Relaxed structures: KNa5S6

One point defect at a time was put into KNa5S6: Na vacancy (site 1 of 3); Na-on-S antisite (site 1 of 2). The perfect cell has 36 atoms. Its lattice was held, and the atoms relaxed.

A neutral Na vacancy (site 1 of 3) in KNa5S6 (Amm2), 36-atom cell, spin-polarized, relaxed in LDA (Quantum ESPRESSO):
35
Lattice="-5.2041 -6.5844 -3.8421 5.2041 -6.5844 3.8421 -5.2041 0 7.6843" pbc="T T T"
Na -2.679 -6.492 -1.138
S -1.107 -8.714 -0.182
S -4.155 -8.984 -0.102
S -1.093 -4.145 -0.09
S -4.166 -4.353 0.083
Na -0.078 -1.908 1.201
K 0.002 -6.485 1.408
K -5.164 -6.715 1.485
Na 2.312 -9.189 2.223
Na -2.386 -9.19 2.307
Na 2.686 -4.206 2.448
Na -2.651 -4.28 2.493
S -4.162 -10.986 3.747
S 1.85 -6.726 3.7
S -1.085 -2.397 3.779
S -4.179 -2.222 3.823
S -1.067 -10.886 4.015
S -6.735 -6.606 3.986
S -3.576 -6.584 3.958
S -1.467 -6.639 3.976
S -8.854 -6.535 3.968
S 3.756 -6.115 4.369
Na -5.162 -8.656 4.941
Na 0.112 -4.68 4.993
Na -5.187 -4.543 5.029
Na 0.085 -8.603 5.079
Na -2.623 -2.265 6.315
Na -2.694 -10.883 6.37
Na -2.613 -6.569 6.562
Na 2.645 -6.571 6.76
S -4.203 -8.777 7.481
S -1.106 -8.883 7.623
S -1.093 -4.33 7.587
S -4.164 -4.192 7.581
K -0.256 -6.611 9.327

A neutral Na-on-S antisite (site 1 of 2) in KNa5S6 (Amm2), 36-atom cell, relaxed in LDA (Quantum ESPRESSO):
36
Lattice="-5.2041 -6.5844 -3.8421 5.2041 -6.5844 3.8421 -5.2041 0 7.6843" pbc="T T T"
Na -5.098 -6.584 -1.307
Na -2.214 -6.584 -1.233
S -1.009 -8.832 -0.169
S -1.009 -4.337 -0.169
S -4.005 -8.743 -0.133
S -4.005 -4.426 -0.133
Na 0.3 -10.98 0.93
Na 0.3 -2.189 0.93
K 0.065 -6.584 1.448
K -5.594 -6.584 1.794
Na -2.533 -8.89 2.337
Na -2.533 -4.279 2.337
Na 2.705 -8.923 2.405
Na 2.705 -4.246 2.405
S -1.067 -10.956 3.674
S -3.999 -10.862 3.685
S -3.999 -2.307 3.685
S -1.067 -2.213 3.674
S -8.241 -6.584 3.852
S -3.661 -6.584 3.938
S 1.725 -6.584 3.902
S -1.546 -6.584 3.963
S 3.863 -6.584 4.008
Na -5.077 -8.71 5.01
Na 0.062 -8.715 4.97
Na -5.077 -4.459 5.01
Na 0.062 -4.454 4.97
Na -2.607 -10.748 6.181
Na -2.607 -2.42 6.181
Na 2.373 -6.584 6.531
Na -2.464 -6.584 6.573
S -3.958 -8.758 7.538
S -3.958 -4.41 7.538
S -1.033 -8.902 7.573
S -1.033 -4.267 7.573
K 0.181 -6.584 9.161
